Relaxed structures: SnGe3Si2N8

One point defect at a time was put into SnGe3Si2N8: N vacancy (next to 2 Ge and 2 Si); N vacancy (next to 3 Ge and 1 Sn). The perfect cell has 28 atoms. Its lattice was held, and the atoms relaxed.

SnGe3Si2N8 (R3m), relaxed in PBEsol:
{"group": "R3m", "cell": {"a": 5.824, "c": 14.217}, "sites": [["Ge", "9b", 0.0017, 0.5009, 0.6254], ["N", "3a", 0, 0, 0.3704], ["N", "3a", 0, 0, 0.8901], ["N", "9b", 0.0158, 0.5079, 0.873], ["N", "9b", 0.1887, 0.3773, 0.7074], ["Si", "3a", 0, 0, 0.1234], ["Si", "3a", 0, 0, 0.4986], ["Sn", "3a", 0, 0, 0.7504]]}

A neutral N vacancy (next to 2 Ge and 2 Si) in SnGe3Si2N8 (R3m), 28-atom cell, relaxed in PBEsol:
27
Lattice="-5.8239 0 0 2.9119 5.0436 0 0 -3.3624 -9.4783" pbc="T T T"
Ge -4.371 -2.524 -8.864
Ge -1.453 -2.524 -8.864
Ge -2.912 -0.004 -8.923
N -2.912 1.665 -7.92
N -4.294 -0.878 -7.672
N -1.53 -0.878 -7.672
N 0 1.748 -7.687
Si 0 0.003 -7.107
Si -2.912 -1.661 -6.484
Sn -2.912 1.654 -5.925
N -2.912 -0.235 -5.277
N 0 0.04 -5.331
N -1.27 2.622 -5.329
N 1.27 2.622 -5.329
Ge 0 1.675 -4.179
Ge -4.402 -0.86 -4.146
Ge -1.422 -0.86 -4.146
N 0 3.328 -3.182
N -4.47 0.76 -2.911
N -1.354 0.76 -2.911
Si -2.912 1.64 -2.34
Si 0 0.167 -1.715
Sn 0 3.408 -1.211
N -1.68 4.319 -0.624
N 1.68 4.319 -0.624
N 0 1.524 -0.533
N -2.912 1.628 -0.492

A neutral N vacancy (next to 3 Ge and 1 Sn) in SnGe3Si2N8 (R3m), 28-atom cell, relaxed in PBEsol:
27
Lattice="-5.8239 0 0 2.9119 5.0436 0 0 -3.3624 -9.4783" pbc="T T T"
Ge -4.345 -2.509 -8.878
Ge -1.478 -2.509 -8.878
Ge -2.912 -0.026 -8.878
N -4.311 -0.873 -7.646
N -1.513 -0.873 -7.646
N 0 1.747 -7.646
Si 0 0 -7.054
Si -2.912 -1.681 -6.427
Sn -2.912 1.681 -6.324
N -2.912 -0.177 -5.339
N -1.303 2.61 -5.339
N 1.303 2.61 -5.339
N 0 0 -5.25
Ge -4.363 -0.843 -4.18
Ge -1.461 -0.843 -4.18
Ge 0 1.687 -4.18
N 0 3.362 -3.189
N -4.444 0.797 -2.895
N -1.38 0.797 -2.895
N -2.912 3.45 -2.895
Si -2.912 1.681 -2.366
Si 0 0 -1.753
Sn 0 3.362 -1.189
N 0 1.45 -0.513
N -2.912 1.681 -0.505
N -1.656 4.319 -0.513
N 1.656 4.319 -0.513
